Relaxed structures: BiTeO4

In BiTeO4, one Te atom in 8 (3-fold site) was replaced by Se, Sb or I. All runs used one cell of 48 atoms, in which the atoms and the lattice relaxed.

BiTeO4 (P1), relaxed in r2SCAN:
48
Lattice="6.4215 -2.8032 0.0018 2.1148 2.8034 9.3515 -6.4223 -8.4113 -0.0014" pbc="T T T"
Bi -0.016 -11.017 0.009
Bi -0.015 -5.409 0.009
O -1.305 -7.2 0.823
Bi -3.919 -5.356 0.803
O 5.117 -4.396 0.825
Bi 2.503 -2.552 0.805
O -1.805 -9.838 1.185
O -1.805 -4.231 1.185
O 1.698 -6.173 1.429
O 1.699 -0.566 1.429
O 0.647 -9.091 1.505
O 0.648 -3.484 1.505
Te -1.014 -8.457 2.243
Te -1.013 -2.85 2.242
O -2.778 -7.9 3.025
O 3.644 -5.096 3.027
O -3.836 -5.025 3.181
O 2.586 -2.221 3.182
Te 1.949 -6.057 3.35
Te 1.95 -0.45 3.35
O -0.241 -7.093 3.369
O -0.241 -1.486 3.369
O -0.783 -4.041 3.751
O 5.639 -1.237 3.753
Bi -2.169 -5.806 4.683
Bi 4.253 -3.002 4.685
Bi 0.349 -8.663 5.479
O 2.963 -6.818 5.499
Bi 0.349 -3.055 5.479
O 2.963 -1.21 5.499
O -3.959 -6.984 5.86
O 2.463 -4.18 5.862
O -0.455 -5.042 6.104
O 5.967 -2.238 6.105
O -1.506 -7.731 6.179
O -1.506 -2.124 6.179
Te 3.255 -5.561 6.919
Te 3.255 0.046 6.919
O 1.491 -6.118 7.702
O 1.491 -0.511 7.702
O 0.432 -3.386 7.857
O 6.854 -0.582 7.859
Te -0.205 -5.157 8.024
O -2.394 -4.122 8.043
Te 6.217 -2.353 8.026
O 4.028 -1.318 8.045
O 3.485 -4.37 8.428
O 3.486 1.237 8.428

BiTeO4 (P1), relaxed in PBEsol:
48
Lattice="6.4054 -2.8013 -0.0257 2.0694 2.8017 9.2999 -6.4062 -8.406 0.0261" pbc="T T T"
O -1.351 -7.173 0.815
Bi -3.892 -5.338 0.828
O 5.055 -4.371 0.789
Bi 2.514 -2.536 0.802
O -1.825 -9.821 1.142
O -1.824 -4.217 1.142
O 1.693 -6.156 1.419
O 1.693 -0.552 1.419
O 0.629 -9.084 1.471
O 0.63 -3.48 1.471
Te -1.029 -8.448 2.234
Te -1.029 -2.845 2.234
O 3.63 -5.075 3.032
O -2.776 -7.878 3.058
O -3.842 -5.044 3.181
O 2.564 -2.241 3.155
O -0.244 -7.072 3.374
Te 1.92 -6.065 3.368
O -0.244 -1.469 3.373
Te 1.92 -0.461 3.368
O -0.773 -4.067 3.721
O 5.633 -1.264 3.695
Bi 4.248 -3.045 4.634
Bi -2.158 -5.847 4.66
Bi 0.345 -8.672 5.465
O 2.886 -6.835 5.451
Bi 0.346 -3.068 5.464
O 2.886 -1.232 5.451
O -3.993 -6.99 5.806
O 2.413 -4.188 5.78
O -1.539 -7.728 6.133
O -0.475 -5.052 6.081
O 5.931 -2.25 6.055
O -1.539 -2.124 6.133
Te 3.208 -5.561 6.871
Te 3.209 0.043 6.871
O 1.462 -6.131 7.697
O 1.463 -0.527 7.696
O 0.395 -3.362 7.818
O 6.801 -0.56 7.792
Te -0.249 -5.142 8.031
O -2.412 -4.137 8.035
Te 6.157 -2.34 8.005
O 3.994 -1.334 8.009
O 3.465 -4.339 8.358
O 3.466 1.264 8.358
Bi 2.08 -8.163 9.297
Bi 2.08 -2.559 9.297

BiTeO4 (P1), relaxed in r2SCAN+D4:
48
Lattice="6.3915 -2.782 0.0032 2.1069 2.7824 9.3337 -6.3924 -8.348 -0.0029" pbc="T T T"
Bi -0.012 -10.934 0
Bi -0.012 -5.369 0
O -1.31 -7.145 0.816
Bi -3.88 -5.329 0.815
O 5.082 -4.362 0.819
Bi 2.512 -2.546 0.818
O -1.802 -9.775 1.193
O -1.801 -4.21 1.192
O 1.704 -6.118 1.418
O 1.704 -0.553 1.418
O 0.644 -9.029 1.503
O 0.644 -3.464 1.503
Te -1.011 -8.389 2.24
Te -1.01 -2.824 2.24
O -2.764 -7.826 3.023
O 3.628 -5.043 3.026
O 2.559 -7.771 3.178
O 2.559 -2.206 3.178
O -0.229 -7.012 3.349
Te 1.919 -5.999 3.339
O -0.229 -1.447 3.348
Te 1.919 -0.434 3.338
O -0.772 -4 3.751
O 5.62 -1.217 3.754
Bi -2.154 -5.762 4.665
Bi 4.238 -2.979 4.668
Bi 0.369 -8.584 5.483
O 2.939 -6.767 5.484
Bi 0.37 -3.019 5.482
O 2.94 -1.202 5.484
O -3.944 -6.92 5.858
O 2.448 -4.137 5.861
O -0.438 -5.013 6.083
O 5.954 -2.23 6.086
O -1.499 -7.667 6.168
O -1.498 -2.102 6.168
Te 3.239 -5.523 6.908
Te 3.239 0.042 6.908
O 1.486 -6.086 7.692
O 1.486 -0.521 7.692
O 0.417 -3.359 7.843
O 6.809 -0.576 7.846
Te -0.224 -5.13 8.003
O -2.371 -4.119 8.013
Te 6.168 -2.347 8.006
O 4.021 -1.336 8.016
O 3.478 -4.348 8.419
O 3.479 1.217 8.419

BiTeO4 (P1), relaxed in HSE06:
48
Lattice="6.418 -2.8195 0.0068 2.1208 2.8194 9.3386 -6.4185 -8.4596 -0.0062" pbc="T T T"
Bi -0.04 -11.092 0.031
Bi -0.04 -5.453 0.03
O -1.278 -7.238 0.837
Bi -3.956 -5.369 0.766
O 5.14 -4.418 0.843
Bi 2.463 -2.549 0.773
O -1.788 -9.873 1.166
O -1.788 -4.233 1.166
O 1.672 -6.23 1.447
O 1.672 -0.59 1.447
O 0.654 -9.132 1.504
O 0.654 -3.493 1.503
Te -1.006 -8.511 2.237
Te -1.006 -2.872 2.237
O -2.774 -7.979 3.003
O 3.644 -5.159 3.009
O -3.805 -5.055 3.175
O 2.613 -2.235 3.181
Te 1.978 -6.12 3.346
Te 1.978 -0.48 3.345
O -0.237 -7.185 3.382
O -0.237 -1.546 3.382
O -0.791 -4.076 3.734
O 5.628 -1.256 3.741
Bi -2.189 -5.827 4.696
Bi 4.229 -3.007 4.702
Bi 0.313 -8.731 5.439
Bi 0.314 -3.091 5.438
O 2.991 -6.86 5.508
O 2.991 -1.221 5.508
O -3.937 -7.046 5.832
O 2.482 -4.226 5.839
O -0.477 -5.05 6.112
O 5.942 -2.23 6.119
O -1.495 -7.787 6.17
O -1.495 -2.148 6.169
Te 3.263 -5.588 6.91
Te 3.263 0.052 6.91
O 1.495 -6.12 7.675
O 1.495 -0.481 7.675
O 0.464 -3.406 7.848
O 6.882 -0.586 7.854
Te -0.172 -5.16 8.011
O -2.386 -4.095 8.047
Te 6.246 -2.34 8.017
O 4.033 -1.275 8.053
O 3.479 -4.385 8.407
O 3.479 1.255 8.407

Se substituting for Te (3-fold site) in BiTeO4 (P1), 1 in 8, relaxed in r2SCAN:
48
Lattice="6.4354 -2.8081 0.0177 2.1282 2.7763 9.3417 -6.4289 -8.41 0.015" pbc="T T T"
Bi -0.002 -5.387 0.02
Bi 0.007 -11.072 0.111
Bi -3.912 -5.322 0.788
Bi 2.516 -2.596 0.777
O -1.29 -7.194 0.869
O 5.171 -4.316 0.972
O -1.799 -9.848 1.205
O -1.812 -4.189 1.199
O 1.708 -0.61 1.445
O 0.669 -9.102 1.521
O 1.705 -6.155 1.459
O 0.66 -3.484 1.521
Te -0.998 -8.475 2.255
Te -0.998 -2.838 2.264
O -2.753 -7.932 3.056
O 3.664 -5.094 3.099
O 2.6 -7.824 3.206
O 2.617 -2.266 3.179
O -0.21 -7.135 3.419
Te 1.957 -6.054 3.374
Te 1.991 -0.488 3.376
O -0.213 -1.54 3.474
O -0.782 -4.069 3.757
O 5.674 -1.267 3.755
Bi -2.18 -5.79 4.69
Bi 4.218 -3.09 4.695
Bi 0.344 -8.646 5.416
O 2.974 -6.846 5.531
Bi 0.337 -3.071 5.475
O 2.928 -1.216 5.474
O -3.95 -6.988 5.865
O 2.49 -4.205 5.873
O -0.458 -5.07 6.118
O 6.016 -2.272 6.123
O -1.489 -7.78 6.192
O -1.513 -2.152 6.167
Te 3.262 0.038 6.898
Te 3.268 -5.59 6.952
O 1.501 -6.132 7.708
O 1.409 -0.463 7.684
Se 6.361 -2.338 7.824
O 0.446 -3.403 7.875
O 6.869 -0.716 7.862
Te -0.191 -5.171 8.035
O 3.892 -1.344 8.029
O -2.367 -4.122 8.058
O 3.497 -4.382 8.446
O 3.507 1.218 8.412

Se substituting for Te (3-fold site) in BiTeO4 (P1), 1 in 8, relaxed in PBEsol:
48
Lattice="6.4068 -2.7978 -0.0148 2.0782 2.781 9.2983 -6.4091 -8.3991 0.0374" pbc="T T T"
Bi 0.014 -5.347 0.011
Bi 0.022 -11.004 0.083
O -1.341 -7.166 0.849
Bi -3.882 -5.303 0.818
Bi 2.529 -2.586 0.776
O 5.092 -4.299 0.901
O -1.824 -9.825 1.165
O -1.828 -4.19 1.167
O 1.687 -6.131 1.441
O 1.7 -0.594 1.428
O 0.643 -9.089 1.493
O 0.642 -3.481 1.486
Te -1.023 -8.456 2.246
Te -1.014 -2.826 2.244
O -2.761 -7.898 3.081
O 3.637 -5.057 3.085
O -3.843 -5.029 3.185
O 2.584 -2.273 3.156
O -0.227 -7.094 3.412
Te 1.919 -6.046 3.387
Te 1.936 -0.491 3.381
O -0.213 -1.502 3.454
O -0.773 -4.073 3.728
O 5.655 -1.282 3.708
Bi 4.201 -3.101 4.649
Bi -2.164 -5.829 4.659
Bi 0.35 -8.635 5.406
O 2.847 -1.236 5.45
O 2.877 -6.846 5.471
Bi 0.329 -3.074 5.469
O -3.983 -6.982 5.812
O 2.417 -4.2 5.791
O -1.523 -7.754 6.137
O -0.486 -5.068 6.093
O 5.966 -2.263 6.086
O -1.555 -2.147 6.131
Te 3.201 -5.578 6.901
Te 3.22 0.043 6.86
O 1.454 -6.144 7.7
O 1.386 -0.453 7.696
O 0.396 -3.372 7.836
Se 6.296 -2.294 7.809
O 6.814 -0.66 7.789
Te -0.253 -5.148 8.04
O -2.395 -4.14 8.048
O 3.882 -1.34 8.003
O 3.493 1.257 8.35
O 3.451 -4.348 8.38

Se substituting for Te (3-fold site) in BiTeO4 (P1), 1 in 8, relaxed in r2SCAN+D4:
48
Lattice="6.4024 -2.7864 0.0176 2.1187 2.7585 9.3195 -6.3974 -8.3484 0.0121" pbc="T T T"
Bi 0.014 -10.979 0.092
Bi -3.867 -5.293 0.802
Bi 2.528 -2.59 0.788
O -1.297 -7.138 0.861
O 5.132 -4.284 0.956
O -1.798 -9.783 1.208
O -1.811 -4.166 1.198
O 1.709 -6.1 1.445
O 1.71 -0.594 1.431
O 0.663 -9.038 1.517
O 0.656 -3.464 1.514
Te -0.998 -8.407 2.251
Te -0.995 -2.813 2.255
O -2.742 -7.859 3.054
O 3.647 -5.041 3.093
O 2.572 -7.767 3.195
O 2.589 -2.246 3.173
O -0.204 -7.054 3.398
Te 1.928 -5.996 3.362
O -0.198 -1.5 3.446
Te 1.951 -0.47 3.361
O -0.772 -4.029 3.749
O 5.652 -1.248 3.755
Bi -2.16 -5.755 4.663
Bi 4.2 -3.055 4.679
Bi 0.368 -8.572 5.418
O 2.942 -6.794 5.507
Bi 0.355 -3.038 5.475
O 2.895 -1.207 5.464
O -3.937 -6.925 5.861
O 2.468 -4.161 5.867
O -0.443 -5.044 6.092
O 5.999 -2.263 6.106
O -1.508 -2.134 6.15
O -1.483 -7.719 6.17
Te 3.247 -5.551 6.934
Te 3.247 0.035 6.886
O 1.492 -6.101 7.696
O 1.405 -0.466 7.682
Se 6.316 -2.325 7.811
O 6.82 -0.7 7.844
O 0.428 -3.376 7.853
Te -0.214 -5.144 8.011
O -2.351 -4.122 8.021
O 3.886 -1.355 8
O 3.488 -4.359 8.429
O 3.502 1.206 8.398
Bi 2.126 -2.592 9.326

Se substituting for Te (3-fold site) in BiTeO4 (P1), 1 in 8, relaxed in HSE06:
48
Lattice="6.4539 -2.8298 0.0263 2.1431 2.7892 9.3243 -6.4429 -8.4649 0.0127" pbc="T T T"
Bi -0.021 -11.171 0.147
Bi -0.033 -5.433 0.057
Bi -3.975 -5.344 0.746
Bi 2.47 -2.597 0.736
O -1.262 -7.246 0.88
O 5.21 -4.352 1.004
O -1.778 -9.898 1.189
O -1.79 -4.206 1.192
O 0.679 -9.151 1.52
O 1.689 -6.22 1.486
O 0.666 -3.495 1.522
O 1.69 -0.64 1.468
Te -0.989 -8.541 2.249
Te -0.994 -2.868 2.265
O -2.752 -8.024 3.032
O 3.682 -5.169 3.092
O -3.815 -5.054 3.19
O 2.654 -2.291 3.18
O -0.212 -7.239 3.431
Te 2.005 -6.128 3.377
Te 2.041 -0.526 3.374
O -0.219 -1.605 3.488
O -0.789 -4.108 3.747
O 5.684 -1.289 3.738
Bi -2.204 -5.816 4.707
Bi 4.21 -3.112 4.71
Bi 0.307 -8.721 5.371
Bi 0.299 -3.104 5.435
O 3.021 -6.894 5.543
O 2.983 -1.229 5.474
O -3.927 -7.059 5.831
O 2.528 -4.255 5.848
O -0.48 -5.078 6.132
O 6.016 -2.269 6.134
O -1.477 -7.846 6.19
O -1.506 -2.173 6.158
Te 3.292 -5.622 6.944
Te 3.283 0.04 6.881
O 1.424 -0.44 7.632
O 1.517 -6.137 7.674
Se 6.416 -2.341 7.807
O 0.484 -3.425 7.871
O 6.932 -0.736 7.856
Te -0.143 -5.18 8.024
O 3.901 -1.302 8.045
O -2.369 -4.091 8.064
O 3.5 -4.402 8.426
O 3.506 1.233 8.387

Sb substituting for Te (3-fold site) in BiTeO4 (P1), 1 in 8, spin-polarized, relaxed in r2SCAN:
48
Lattice="6.3946 -2.7866 -0.0245 2.0989 2.8565 9.3439 -6.439 -8.4596 -0.0204" pbc="T T T"
O 4.936 -4.436 0.689
O -1.384 -7.223 0.774
Bi -3.938 -5.379 0.797
Bi 2.49 -2.55 0.824
O -1.852 -9.853 1.117
O -1.843 -4.272 1.144
O 1.646 -6.193 1.401
O 0.582 -3.463 1.438
O 1.696 -0.526 1.403
O 0.584 -9.087 1.453
Te -1.082 -8.475 2.205
Te -1.075 -2.874 2.207
O -2.845 -7.923 3.008
O 3.575 -5.109 2.971
O -3.857 -5.063 3.171
O 2.532 -2.183 3.211
O -0.308 -1.443 3.226
O -0.327 -7.091 3.311
Te 1.902 -6.08 3.328
Te 1.884 -0.417 3.3
O -0.805 -4.042 3.714
O 5.596 -1.215 3.711
Bi -2.171 -5.865 4.666
Bi 4.274 -2.914 4.693
Bi 0.36 -8.702 5.482
O 2.887 -6.819 5.468
Bi 0.332 -3.061 5.462
O 2.994 -1.244 5.592
O -3.964 -7.046 5.832
O 2.387 -4.177 5.806
O -1.524 -7.754 6.142
O -0.483 -5.036 6.084
O 5.963 -2.193 6.092
O -1.542 -2.141 6.139
Te 3.202 -5.532 6.858
Te 3.277 0.061 6.945
O 1.457 -6.091 7.708
O 0.386 -3.367 7.814
O 1.553 -0.512 7.765
O 6.919 -0.415 7.774
Te -0.248 -5.138 8.019
O -2.457 -4.127 8.03
Sb 6.246 -2.208 8.085
O 4.152 -1.277 8.142
O 3.453 -4.331 8.359
O 3.511 1.285 8.421
Bi 2.061 -8.076 9.23
Bi 2.055 -2.554 9.313

Sb substituting for Te (3-fold site) in BiTeO4 (P1), 1 in 8, spin-polarized, relaxed in PBEsol (doubtful):
48
Lattice="6.3797 -2.7876 -0.0444 2.0554 2.8362 9.2991 -6.4178 -8.4489 0.02" pbc="T T T"
O 4.937 -4.365 0.722
O -1.416 -7.184 0.801
Bi -3.905 -5.369 0.827
Bi 2.498 -2.53 0.824
O -1.864 -9.833 1.096
O -1.87 -4.207 1.077
O 0.578 -9.078 1.438
O 1.644 -6.179 1.407
O 0.577 -3.469 1.435
O 1.679 -0.532 1.416
Te -1.08 -8.466 2.215
Te -1.078 -2.858 2.216
O 3.57 -5.083 2.996
O -2.826 -7.904 3.058
O -3.849 -5.074 3.18
O 2.529 -2.223 3.173
O -0.288 -1.458 3.306
Te 1.878 -0.445 3.348
O -0.301 -7.085 3.351
Te 1.876 -6.085 3.353
O -0.807 -4.087 3.686
O 5.599 -1.251 3.659
Bi 4.256 -2.987 4.645
Bi -2.173 -5.89 4.658
O 2.832 -6.844 5.442
Bi 0.329 -3.088 5.442
Bi 0.333 -8.712 5.476
O 2.892 -1.248 5.499
O -4.009 -7.045 5.802
O 2.371 -4.188 5.751
O 5.912 -2.219 6.045
O -1.565 -7.763 6.123
O -0.491 -5.065 6.066
O -1.554 -2.149 6.099
Te 3.178 -5.546 6.836
Te 3.209 0.046 6.89
O 1.452 -6.106 7.711
O 6.837 -0.422 7.738
O 0.37 -3.361 7.787
O 1.501 -0.545 7.758
Te -0.28 -5.137 8.025
O -2.432 -4.144 8.031
Sb 6.161 -2.228 8.055
O 4.051 -1.343 8.08
O 3.461 -4.313 8.315
O 3.472 1.288 8.359
Bi 2.028 -8.09 9.22
Bi 2.045 -2.53 9.269

Sb substituting for Te (3-fold site) in BiTeO4 (P1), 1 in 8, spin-polarized, relaxed in r2SCAN+D4:
48
Lattice="6.3696 -2.7712 -0.0221 2.0907 2.833 9.3325 -6.403 -8.388 -0.0235" pbc="T T T"
O 4.914 -4.405 0.688
O -1.378 -7.167 0.768
Bi -3.894 -5.352 0.804
Bi 2.499 -2.542 0.835
O -1.837 -9.79 1.13
O -1.834 -4.247 1.154
O 1.663 -6.138 1.386
O 0.583 -3.44 1.44
O 1.711 -0.512 1.391
O 0.591 -9.023 1.451
Te -1.067 -8.404 2.202
Te -1.069 -2.844 2.207
O -2.817 -7.845 3.008
O 3.568 -5.057 2.974
O -3.85 -5.02 3.167
O 2.509 -2.17 3.205
O -0.291 -1.403 3.208
O -0.294 -7.008 3.287
Te 1.873 -6.023 3.31
Te 1.861 -0.403 3.29
O -0.792 -3.996 3.718
O 5.58 -1.197 3.717
Bi -2.16 -5.801 4.656
Bi 4.258 -2.902 4.679
Bi 0.38 -8.619 5.484
O 2.879 -6.776 5.466
Bi 0.36 -3.02 5.467
O 2.97 -1.241 5.58
O -3.949 -6.979 5.829
O 2.386 -4.139 5.811
O -1.513 -7.685 6.138
O -0.458 -5.004 6.067
O 5.942 -2.188 6.077
O -1.526 -2.117 6.127
Te 3.201 -5.498 6.855
Te 3.257 0.054 6.936
O 1.468 -6.054 7.704
O 0.381 -3.339 7.805
O 1.537 -0.526 7.751
O 6.875 -0.418 7.77
Te -0.254 -5.112 7.999
O -2.421 -4.116 8.01
Sb 6.196 -2.212 8.068
O 4.13 -1.297 8.123
O 3.465 -4.306 8.354
O 3.492 1.262 8.417
Bi 2.061 -8.031 9.218
Bi 2.058 -2.537 9.295

Sb substituting for Te (3-fold site) in BiTeO4 (P1), 1 in 8, spin-polarized, relaxed in HSE06:
48
Lattice="6.3956 -2.7976 -0.0257 2.1049 2.8853 9.3041 -6.4564 -8.5308 -0.0249" pbc="T T T"
Bi -0.078 -5.465 -0.006
O 4.932 -4.466 0.694
O -1.376 -7.274 0.774
Bi -3.989 -5.383 0.783
Bi 2.456 -2.548 0.787
O -1.858 -9.888 1.07
O -1.837 -4.292 1.123
O 0.566 -9.134 1.444
O 1.608 -6.256 1.427
O 0.58 -3.473 1.412
O 1.66 -0.544 1.407
Te -1.106 -8.543 2.192
Te -1.071 -2.906 2.189
O -2.876 -8.018 2.973
O 3.577 -5.181 2.951
O -3.842 -5.111 3.154
O 2.559 -2.186 3.198
O -0.31 -1.51 3.225
O -0.382 -7.192 3.322
Te 1.951 -6.146 3.348
Te 1.895 -0.442 3.283
O -0.81 -4.09 3.677
O 5.577 -1.236 3.678
Bi -2.169 -5.949 4.65
Bi 4.258 -2.892 4.697
Bi 0.335 -8.796 5.429
O 2.882 -6.842 5.428
Bi 0.275 -3.107 5.412
O 3.027 -1.248 5.588
O -3.946 -7.126 5.783
O 2.37 -4.217 5.761
O -1.521 -7.83 6.093
O -0.525 -5.053 6.082
O -1.561 -2.174 6.12
O 5.963 -2.183 6.082
Te 3.18 -5.554 6.817
Te 3.303 0.072 6.919
O 1.431 -6.106 7.668
O 1.584 -0.473 7.732
O 6.975 -0.396 7.721
O 0.389 -3.386 7.784
Te -0.235 -5.142 8.001
O -2.516 -4.126 8.001
Sb 6.306 -2.17 8.063
O 4.192 -1.223 8.116
O 3.413 -4.351 8.311
O 3.533 1.317 8.366
Bi 2.062 -8.07 9.176

I substituting for Te (3-fold site) in BiTeO4 (P1), 1 in 8, spin-polarized, relaxed in r2SCAN:
48
Lattice="6.4324 -2.8017 -0.0175 2.1057 2.8353 9.4096 -6.4497 -8.4438 -0.0081" pbc="T T T"
Bi 0.044 -11.116 0.019
Bi -0.083 -5.409 0.027
Bi -3.964 -5.383 0.789
O 5.098 -4.393 0.836
Bi 2.531 -2.522 0.832
O -1.294 -7.183 0.859
O -1.827 -9.837 1.194
O -1.814 -4.252 1.199
O 1.661 -6.198 1.416
O 0.64 -9.116 1.493
O 0.637 -3.483 1.483
O 1.714 -0.556 1.465
Te -1.017 -8.484 2.241
Te -1.015 -2.862 2.255
O -2.775 -7.919 3.044
O 3.633 -5.122 3.019
O -3.862 -5.03 3.202
O 2.586 -2.252 3.151
Te 1.926 -6.064 3.325
O -0.22 -7.15 3.403
O -0.267 -1.513 3.401
Te 2.014 -0.455 3.432
O -0.776 -4.059 3.759
O 5.663 -1.239 3.767
Bi -2.221 -5.785 4.706
Bi 4.201 -3.047 4.653
Bi 0.299 -8.633 5.42
O 2.946 -1.192 5.359
O 2.941 -6.824 5.533
Bi 0.313 -3.04 5.493
O -3.997 -6.96 5.809
O 2.459 -4.168 5.875
O -0.491 -5.023 6.137
O -1.514 -7.7 6.18
O 5.869 -2.21 6.169
O -1.539 -2.139 6.202
Te 3.237 -5.559 6.947
Te 3.232 0.104 6.914
O 1.476 -6.095 7.724
O 1.357 -0.473 7.722
O 0.41 -3.379 7.909
O 6.882 -0.619 7.89
Te -0.224 -5.151 8.042
O -2.419 -4.115 8.106
I 6.096 -2.288 8.052
O 4.288 -1.371 8.179
O 3.488 -4.355 8.447
O 3.496 1.307 8.502

I substituting for Te (3-fold site) in BiTeO4 (P1), 1 in 8, spin-polarized, relaxed in PBEsol:
48
Lattice="6.411 -2.8026 -0.055 2.0466 2.843 9.3377 -6.4265 -8.4428 0.02" pbc="T T T"
Bi 0.084 -11.021 -0.018
Bi -0.035 -5.373 0.002
O 4.993 -4.393 0.745
O -1.347 -7.178 0.825
Bi -3.926 -5.358 0.828
Bi 2.528 -2.507 0.804
O -1.842 -9.835 1.136
O -1.846 -4.247 1.148
O 1.655 -6.182 1.399
O 0.603 -3.471 1.422
O 1.709 -0.529 1.44
O 0.619 -9.117 1.454
Te -1.041 -8.483 2.224
Te -1.042 -2.86 2.23
O 3.612 -5.105 3.013
O -2.782 -7.906 3.068
O 2.55 -2.266 3.121
O -3.867 -5.053 3.191
Te 1.899 -6.077 3.345
O -0.241 -7.126 3.386
O -0.276 -1.479 3.352
Te 1.957 -0.467 3.426
O -0.765 -4.082 3.712
O 5.642 -1.269 3.701
Bi 4.188 -3.058 4.603
Bi -2.193 -5.85 4.664
O 2.873 -1.232 5.342
Bi 0.317 -8.667 5.408
O 2.843 -6.843 5.456
Bi 0.299 -3.055 5.47
O -4.022 -6.982 5.727
O 2.379 -4.18 5.765
O -1.53 -7.697 6.122
O -0.528 -5.027 6.104
O 5.839 -2.221 6.119
O -1.588 -2.139 6.145
Te 3.169 -5.555 6.87
Te 3.209 0.102 6.866
O 1.428 -6.114 7.702
O 1.338 -0.477 7.735
O 0.364 -3.351 7.841
O 6.831 -0.584 7.789
Te -0.278 -5.131 8.044
I 6.075 -2.278 8.037
O -2.467 -4.126 8.085
O 4.199 -1.34 8.124
O 3.442 -4.318 8.348
O 3.487 1.373 8.404

I substituting for Te (3-fold site) in BiTeO4 (P1), 1 in 8, spin-polarized, relaxed in r2SCAN+D4:
48
Lattice="6.4052 -2.7853 -0.0174 2.0955 2.8155 9.3806 -6.4159 -8.3793 -0.0104" pbc="T T T"
Bi 0.053 -11.02 0.006
Bi -0.062 -5.374 0.011
O -1.295 -7.135 0.845
Bi -3.917 -5.351 0.806
O 5.064 -4.369 0.815
Bi 2.535 -2.515 0.832
O -1.816 -9.779 1.2
O -1.811 -4.229 1.198
O 1.674 -6.144 1.402
O 1.721 -0.538 1.449
O 0.642 -9.054 1.491
O 0.633 -3.463 1.473
Te -1.009 -8.417 2.237
Te -1.011 -2.836 2.245
O -2.759 -7.848 3.039
O 3.624 -5.073 3.014
O 2.559 -2.238 3.143
O 2.551 -7.777 3.171
Te 1.905 -6.008 3.314
O -0.21 -7.067 3.379
O -0.253 -1.47 3.364
Te 1.978 -0.441 3.412
O -0.762 -4.018 3.751
O 5.644 -1.223 3.768
Bi 4.19 -3.016 4.632
Bi -2.195 -5.745 4.678
Bi 0.33 -8.562 5.426
O 2.921 -1.19 5.35
O 2.918 -6.777 5.507
Bi 0.335 -3.006 5.494
O -3.982 -6.906 5.792
O 2.441 -4.13 5.865
O -0.474 -4.994 6.109
O 5.856 -2.204 6.149
O -1.5 -7.636 6.164
O -1.533 -2.118 6.182
Te 3.222 -5.524 6.925
Te 3.219 0.097 6.896
O 1.47 -6.068 7.708
O 1.356 -0.489 7.703
O 0.397 -3.354 7.882
O 6.845 -0.616 7.863
Te -0.24 -5.126 8.017
I 6.066 -2.293 8.036
O -2.404 -4.11 8.067
O 4.255 -1.379 8.148
O 3.481 -4.332 8.426
O 3.485 1.296 8.478
